Relaxed structures: Sc5AgS8

Biaxial strain was applied to Sc5AgS8 in the (111) plane. Positive strain is tensile. The atoms and the rest of the lattice relaxed, so that the only stress is the imposed one.

Sc5AgS8 (F-43m), relaxed in PBEsol (VASP):
{"group": "F-43m", "cell": {"a": 10.619}, "sites": [["Ag", "4a", 0, 0, 0], ["S", "16e", 0.117, 0.117, 0.383], ["S", "16e", 0.1336, 0.1336, 0.8664], ["Sc", "4c", 0.25, 0.25, 0.25], ["Sc", "16e", 0.1299, 0.1299, 0.6299]]}

Sc5AgS8 (F-43m), -1% biaxial strain in the (111) plane, relaxed in HSE06 (VASP):
{"group": "R3m", "cell": {"a": 7.518, "c": 18.777}, "sites": [["Ag", "3a", 0, 0, 0.9974], ["S", "3a", 0, 0, 0.3832], ["S", "3a", 0, 0, 0.8646], ["S", "9b", 0.0253, 0.5127, 0.3785], ["S", "9b", 0.1772, 0.3544, 0.2059], ["Sc", "3a", 0, 0, 0.2513], ["Sc", "3a", 0, 0, 0.6305], ["Sc", "9b", 0.1729, 0.3458, 0.4566]]}

Sc5AgS8 (F-43m), -1% biaxial strain in the (111) plane, relaxed in PBEsol (VASP):
{"group": "R3m", "cell": {"a": 7.434, "c": 18.588}, "sites": [["Ag", "3a", 0, 0, 0.0027], ["S", "3a", 0, 0, 0.1341], ["S", "3a", 0, 0, 0.6166], ["S", "9b", 0.0212, 0.5106, 0.1275], ["S", "9b", 0.1775, 0.3551, 0.9553], ["Sc", "3a", 0, 0, 0.3697], ["Sc", "3a", 0, 0, 0.7484], ["Sc", "9b", 0.0123, 0.5061, 0.8767]]}

Sc5AgS8 (F-43m), -1% biaxial strain in the (111) plane, relaxed in r2SCAN (VASP):
{"group": "R3m", "cell": {"a": 7.517, "c": 18.779}, "sites": [["Ag", "3a", 0, 0, 0.9973], ["S", "3a", 0, 0, 0.3831], ["S", "3a", 0, 0, 0.8651], ["S", "9b", 0.0238, 0.5119, 0.3783], ["S", "9b", 0.177, 0.3539, 0.206], ["Sc", "3a", 0, 0, 0.2515], ["Sc", "3a", 0, 0, 0.6303], ["Sc", "9b", 0.1727, 0.3455, 0.4566]]}

Sc5AgS8 (F-43m), -0.5% biaxial strain in the (111) plane, relaxed in HSE06 (VASP):
{"group": "R3m", "cell": {"a": 7.556, "c": 18.688}, "sites": [["Ag", "3a", 0, 0, 0.9987], ["S", "3a", 0, 0, 0.383], ["S", "3a", 0, 0, 0.8647], ["S", "9b", 0.0261, 0.5131, 0.3784], ["S", "9b", 0.1772, 0.3544, 0.2058], ["Sc", "3a", 0, 0, 0.2507], ["Sc", "3a", 0, 0, 0.6302], ["Sc", "9b", 0.1731, 0.3462, 0.4566]]}

Sc5AgS8 (F-43m), -0.5% biaxial strain in the (111) plane, relaxed in PBEsol (VASP):
{"group": "R3m", "cell": {"a": 7.471, "c": 18.49}, "sites": [["Ag", "3a", 0, 0, 0.0013], ["S", "3a", 0, 0, 0.1338], ["S", "3a", 0, 0, 0.6168], ["S", "9b", 0.0213, 0.5107, 0.1276], ["S", "9b", 0.1779, 0.3557, 0.9554], ["Sc", "3a", 0, 0, 0.3699], ["Sc", "3a", 0, 0, 0.7492], ["Sc", "9b", 0.0127, 0.5063, 0.8767]]}

Sc5AgS8 (F-43m), -0.5% biaxial strain in the (111) plane, relaxed in r2SCAN (VASP):
{"group": "R3m", "cell": {"a": 7.555, "c": 18.688}, "sites": [["Ag", "3a", 0, 0, 0.0013], ["S", "3a", 0, 0, 0.1347], ["S", "3a", 0, 0, 0.6171], ["S", "9b", 0.0207, 0.5103, 0.1275], ["S", "9b", 0.1789, 0.3578, 0.9551], ["Sc", "3a", 0, 0, 0.3699], ["Sc", "3a", 0, 0, 0.7493], ["Sc", "9b", 0.0125, 0.5063, 0.8767]]}

Sc5AgS8 (F-43m), +0.5% biaxial strain in the (111) plane, relaxed in HSE06 (VASP):
{"group": "R3m", "cell": {"a": 7.632, "c": 18.511}, "sites": [["Ag", "3a", 0, 0, 0.9987], ["S", "3a", 0, 0, 0.1349], ["S", "3a", 0, 0, 0.6173], ["S", "9b", 0.0211, 0.5105, 0.1278], ["S", "9b", 0.1804, 0.3609, 0.955], ["Sc", "3a", 0, 0, 0.3703], ["Sc", "3a", 0, 0, 0.7507], ["Sc", "9b", 0.0137, 0.5069, 0.8766]]}

Sc5AgS8 (F-43m), +0.5% biaxial strain in the (111) plane, relaxed in PBEsol (VASP):
{"group": "R3m", "cell": {"a": 7.546, "c": 18.296}, "sites": [["Ag", "3a", 0, 0, 0.9987], ["S", "3a", 0, 0, 0.1334], ["S", "3a", 0, 0, 0.6172], ["S", "9b", 0.0215, 0.5108, 0.1278], ["S", "9b", 0.1785, 0.357, 0.9555], ["Sc", "3a", 0, 0, 0.3703], ["Sc", "3a", 0, 0, 0.7508], ["Sc", "9b", 0.0134, 0.5067, 0.8766]]}

Sc5AgS8 (F-43m), +0.5% biaxial strain in the (111) plane, relaxed in r2SCAN (VASP):
{"group": "R3m", "cell": {"a": 7.631, "c": 18.508}, "sites": [["Ag", "3a", 0, 0, 0.9987], ["S", "3a", 0, 0, 0.1342], ["S", "3a", 0, 0, 0.6174], ["S", "9b", 0.0208, 0.5104, 0.1277], ["S", "9b", 0.1796, 0.3593, 0.9552], ["Sc", "3a", 0, 0, 0.3704], ["Sc", "3a", 0, 0, 0.7508], ["Sc", "9b", 0.0133, 0.5067, 0.8766]]}

Sc5AgS8 (F-43m), +1% biaxial strain in the (111) plane, relaxed in HSE06 (VASP):
{"group": "R3m", "cell": {"a": 7.67, "c": 18.425}, "sites": [["Ag", "3a", 0, 0, 0.9976], ["S", "3a", 0, 0, 0.1347], ["S", "3a", 0, 0, 0.6174], ["S", "9b", 0.0211, 0.5105, 0.1279], ["S", "9b", 0.1808, 0.3616, 0.9551], ["Sc", "3a", 0, 0, 0.3705], ["Sc", "3a", 0, 0, 0.7513], ["Sc", "9b", 0.0141, 0.5071, 0.8766]]}

Sc5AgS8 (F-43m), +1% biaxial strain in the (111) plane, relaxed in PBEsol (VASP):
{"group": "R3m", "cell": {"a": 7.584, "c": 18.199}, "sites": [["Ag", "3a", 0, 0, 0.9974], ["S", "3a", 0, 0, 0.1332], ["S", "3a", 0, 0, 0.6174], ["S", "9b", 0.0216, 0.5108, 0.1278], ["S", "9b", 0.1788, 0.3575, 0.9555], ["Sc", "3a", 0, 0, 0.3705], ["Sc", "3a", 0, 0, 0.7517], ["Sc", "9b", 0.0137, 0.5069, 0.8765]]}

Sc5AgS8 (F-43m), +1% biaxial strain in the (111) plane, relaxed in r2SCAN (VASP):
{"group": "R3m", "cell": {"a": 7.669, "c": 18.419}, "sites": [["Ag", "3a", 0, 0, 0.9974], ["S", "3a", 0, 0, 0.134], ["S", "3a", 0, 0, 0.6176], ["S", "9b", 0.0208, 0.5104, 0.1278], ["S", "9b", 0.18, 0.3599, 0.9553], ["Sc", "3a", 0, 0, 0.3706], ["Sc", "3a", 0, 0, 0.7515], ["Sc", "9b", 0.0137, 0.5069, 0.8765]]}

Sc5AgS8 (F-43m), +1% biaxial strain in the (111) plane, other dimensions held, relaxed in HSE06 (VASP):
{"group": "R3m", "cell": {"a": 7.67, "c": 18.6}, "sites": [["Ag", "3a", 0, 0, 0.9987], ["S", "3a", 0, 0, 0.1352], ["S", "3a", 0, 0, 0.6173], ["S", "9b", 0.021, 0.5105, 0.1278], ["S", "9b", 0.1809, 0.3618, 0.9549], ["Sc", "3a", 0, 0, 0.3702], ["Sc", "3a", 0, 0, 0.7506], ["Sc", "9b", 0.014, 0.507, 0.8766]]}

Sc5AgS8 (F-43m), +1% biaxial strain in the (111) plane, other dimensions held, relaxed in PBEsol (VASP):
{"group": "R3m", "cell": {"a": 7.584, "c": 18.393}, "sites": [["Ag", "3a", 0, 0, 0.9988], ["S", "3a", 0, 0, 0.1337], ["S", "3a", 0, 0, 0.6172], ["S", "9b", 0.0215, 0.5108, 0.1278], ["S", "9b", 0.1789, 0.3577, 0.9554], ["Sc", "3a", 0, 0, 0.3702], ["Sc", "3a", 0, 0, 0.7508], ["Sc", "9b", 0.0136, 0.5068, 0.8766]]}

Sc5AgS8 (F-43m), +1% biaxial strain in the (111) plane, other dimensions held, relaxed in r2SCAN (VASP):
{"group": "R3m", "cell": {"a": 7.669, "c": 18.6}, "sites": [["Ag", "3a", 0, 0, 0.9987], ["S", "3a", 0, 0, 0.1346], ["S", "3a", 0, 0, 0.6174], ["S", "9b", 0.0207, 0.5104, 0.1277], ["S", "9b", 0.1801, 0.3601, 0.9551], ["Sc", "3a", 0, 0, 0.3704], ["Sc", "3a", 0, 0, 0.7507], ["Sc", "9b", 0.0136, 0.5068, 0.8766]]}
